Relaxed structures: CaMn2As2

In CaMn2As2, one As atom in 12 was replaced by Si or Bi. All runs used one cell of 30 atoms, in which the atoms and the lattice relaxed.

CaMn2As2 (P-3m1), spin-polarized, relaxed in r2SCAN:
{"group": "P-3m1", "cell": {"a": 4.225, "c": 6.968}, "sites": [["As", "2d", "1/3", "2/3", 0.2585], ["Ca", "1a", 0, 0, 0], ["Mn", "2d", "1/3", "2/3", 0.6204]]}

CaMn2As2 (P-3m1), spin-polarized, relaxed in PBEsol:
{"group": "P-3m1", "cell": {"a": 4.049, "c": 6.853}, "sites": [["As", "2d", "1/3", "2/3", 0.2654], ["Ca", "1a", 0, 0, 0], ["Mn", "2d", "1/3", "2/3", 0.6125]]}

CaMn2As2 (P-3m1), spin-polarized, relaxed in r2SCAN+rVV10:
{"group": "P-3m1", "cell": {"a": 4.205, "c": 6.933}, "sites": [["As", "2d", "1/3", "2/3", 0.2578], ["Ca", "1a", 0, 0, 0], ["Mn", "2d", "1/3", "2/3", 0.6201]]}

CaMn2As2 (P-3m1), spin-polarized, relaxed in HSE06:
{"group": "P-3m1", "cell": {"a": 4.282, "c": 7.022}, "sites": [["As", "2d", "1/3", "2/3", 0.745], ["Ca", "1a", 0, 0, 0], ["Mn", "2d", "1/3", "2/3", 0.3759]]}

CaMn2As2 (P-3m1), spin-polarized, relaxed in HISS:
{"group": "P-3m1", "cell": {"a": 4.3, "c": 7.046}, "sites": [["As", "2d", "1/3", "2/3", 0.7455], ["Ca", "1a", 0, 0, 0], ["Mn", "2d", "1/3", "2/3", 0.374]]}

Si substituting for As in CaMn2As2 (P-3m1), 1 in 12, spin-polarized, relaxed in r2SCAN:
{"group": "P31m", "cell": {"a": 7.275, "c": 14.017}, "sites": [["As", "1a", 0, 0, 0.8699], ["As", "2b", "1/3", "2/3", 0.3684], ["As", "2b", "1/3", "2/3", 0.8706], ["As", "3c", 0, 0.3331, 0.1297], ["As", "3c", 0, 0.3344, 0.6304], ["Ca", "3c", 0, 0.6674, 0.0004], ["Ca", "3c", 0, 0.6687, 0.4992], ["Mn", "1a", 0, 0, 0.1917], ["Mn", "1a", 0, 0, 0.6896], ["Mn", "2b", "1/3", "2/3", 0.189], ["Mn", "2b", "1/3", "2/3", 0.6907], ["Mn", "3c", 0, 0.3265, 0.311], ["Mn", "3c", 0, 0.3336, 0.81], ["Si", "1a", 0, 0, 0.3689]]}

Si substituting for As in CaMn2As2 (P-3m1), 1 in 12, spin-polarized, relaxed in PBEsol:
{"group": "P31m", "cell": {"a": 6.985, "c": 13.758}, "sites": [["As", "1a", 0, 0, 0.8669], ["As", "2b", "1/3", "2/3", 0.3662], ["As", "2b", "1/3", "2/3", 0.8678], ["As", "3c", 0, 0.3328, 0.1336], ["As", "3c", 0, 0.3345, 0.6331], ["Ca", "3c", 0, 0.6675, 0.0007], ["Ca", "3c", 0, 0.6687, 0.499], ["Mn", "1a", 0, 0, 0.1936], ["Mn", "1a", 0, 0, 0.6938], ["Mn", "2b", "1/3", "2/3", 0.1935], ["Mn", "2b", "1/3", "2/3", 0.6949], ["Mn", "3c", 0, 0.3293, 0.307], ["Mn", "3c", 0, 0.3337, 0.8059], ["Si", "1a", 0, 0, 0.363]]}

Si substituting for As in CaMn2As2 (P-3m1), 1 in 12, spin-polarized, relaxed in r2SCAN+rVV10:
{"group": "P31m", "cell": {"a": 7.243, "c": 13.944}, "sites": [["As", "1a", 0, 0, 0.8702], ["As", "2b", "1/3", "2/3", 0.3689], ["As", "2b", "1/3", "2/3", 0.8711], ["As", "3c", 0, 0.3335, 0.1293], ["As", "3c", 0, 0.3347, 0.63], ["Ca", "3c", 0, 0.6676, 0.0005], ["Ca", "3c", 0, 0.6686, 0.4993], ["Mn", "1a", 0, 0, 0.1914], ["Mn", "1a", 0, 0, 0.6894], ["Mn", "2b", "1/3", "2/3", 0.1891], ["Mn", "2b", "1/3", "2/3", 0.6908], ["Mn", "3c", 0, 0.3268, 0.3108], ["Mn", "3c", 0, 0.3337, 0.8101], ["Si", "1a", 0, 0, 0.3691]]}

Bi substituting for As in CaMn2As2 (P-3m1), 1 in 12, spin-polarized, relaxed in r2SCAN:
{"group": "P31m", "cell": {"a": 7.374, "c": 14.052}, "sites": [["As", "1a", 0, 0, 0.8712], ["As", "2b", "1/3", "2/3", 0.3696], ["As", "2b", "1/3", "2/3", 0.871], ["As", "3c", 0, 0.3319, 0.6326], ["As", "3c", 0, 0.3359, 0.1263], ["Bi", "1a", 0, 0, 0.3761], ["Ca", "3c", 0, 0.6527, 0.505], ["Ca", "3c", 0, 0.6667, 0.9989], ["Mn", "1a", 0, 0, 0.181], ["Mn", "1a", 0, 0, 0.6912], ["Mn", "2b", "1/3", "2/3", 0.1877], ["Mn", "2b", "1/3", "2/3", 0.6921], ["Mn", "3c", 0, 0.3333, 0.812], ["Mn", "3c", 0, 0.3522, 0.3051]]}

Bi substituting for As in CaMn2As2 (P-3m1), 1 in 12, spin-polarized, relaxed in PBEsol:
{"group": "P31m", "cell": {"a": 7.074, "c": 13.84}, "sites": [["As", "1a", 0, 0, 0.8682], ["As", "2b", "1/3", "2/3", 0.3674], ["As", "2b", "1/3", "2/3", 0.8675], ["As", "3c", 0, 0.3302, 0.6361], ["As", "3c", 0, 0.3369, 0.1288], ["Bi", "1a", 0, 0, 0.3716], ["Ca", "3c", 0, 0.6518, 0.5068], ["Ca", "3c", 0, 0.6671, 0.9984], ["Mn", "1a", 0, 0, 0.1818], ["Mn", "1a", 0, 0, 0.6962], ["Mn", "2b", "1/3", "2/3", 0.1928], ["Mn", "2b", "1/3", "2/3", 0.6956], ["Mn", "3c", 0, 0.333, 0.8082], ["Mn", "3c", 0, 0.3557, 0.3001]]}

Bi substituting for As in CaMn2As2 (P-3m1), 1 in 12, spin-polarized, relaxed in r2SCAN+rVV10:
{"group": "P31m", "cell": {"a": 7.339, "c": 13.978}, "sites": [["As", "1a", 0, 0, 0.8716], ["As", "2b", "1/3", "2/3", 0.3703], ["As", "2b", "1/3", "2/3", 0.8714], ["As", "3c", 0, 0.3316, 0.6321], ["As", "3c", 0, 0.3358, 0.1259], ["Bi", "1a", 0, 0, 0.3762], ["Ca", "3c", 0, 0.6528, 0.505], ["Ca", "3c", 0, 0.6667, 0.9989], ["Mn", "1a", 0, 0, 0.1809], ["Mn", "1a", 0, 0, 0.6912], ["Mn", "2b", "1/3", "2/3", 0.1879], ["Mn", "2b", "1/3", "2/3", 0.692], ["Mn", "3c", 0, 0.3332, 0.812], ["Mn", "3c", 0, 0.3525, 0.305]]}

Bi substituting for As in CaMn2As2 (P-3m1), 1 in 12, spin-polarized, relaxed in HSE06:
{"group": "P31m", "cell": {"a": 7.474, "c": 14.149}, "sites": [["As", "1a", 0, 0, 0.8726], ["As", "2b", "1/3", "2/3", 0.3712], ["As", "2b", "1/3", "2/3", 0.8729], ["As", "3c", 0, 0.3324, 0.6308], ["As", "3c", 0, 0.3355, 0.1247], ["Bi", "1a", 0, 0, 0.3786], ["Ca", "3c", 0, 0.6526, 0.5045], ["Ca", "3c", 0, 0.6667, 0.9988], ["Mn", "1a", 0, 0, 0.1803], ["Mn", "1a", 0, 0, 0.6885], ["Mn", "2b", "1/3", "2/3", 0.1854], ["Mn", "2b", "1/3", "2/3", 0.6903], ["Mn", "3c", 0, 0.3334, 0.8138], ["Mn", "3c", 0, 0.3506, 0.3074]]}

Bi substituting for As in CaMn2As2 (P-3m1), 1 in 12, spin-polarized, relaxed in HISS:
{"group": "P31m", "cell": {"a": 7.502, "c": 14.199}, "sites": [["As", "1a", 0, 0, 0.8729], ["As", "2b", "1/3", "2/3", 0.3714], ["As", "2b", "1/3", "2/3", 0.8732], ["As", "3c", 0, 0.3327, 0.6305], ["As", "3c", 0, 0.3355, 0.1245], ["Bi", "1a", 0, 0, 0.3791], ["Ca", "3c", 0, 0.6528, 0.5043], ["Ca", "3c", 0, 0.6664, 0.9986], ["Mn", "1a", 0, 0, 0.1798], ["Mn", "1a", 0, 0, 0.6872], ["Mn", "2b", "1/3", "2/3", 0.1841], ["Mn", "2b", "1/3", "2/3", 0.6893], ["Mn", "3c", 0, 0.3333, 0.8148], ["Mn", "3c", 0, 0.35, 0.3088]]}
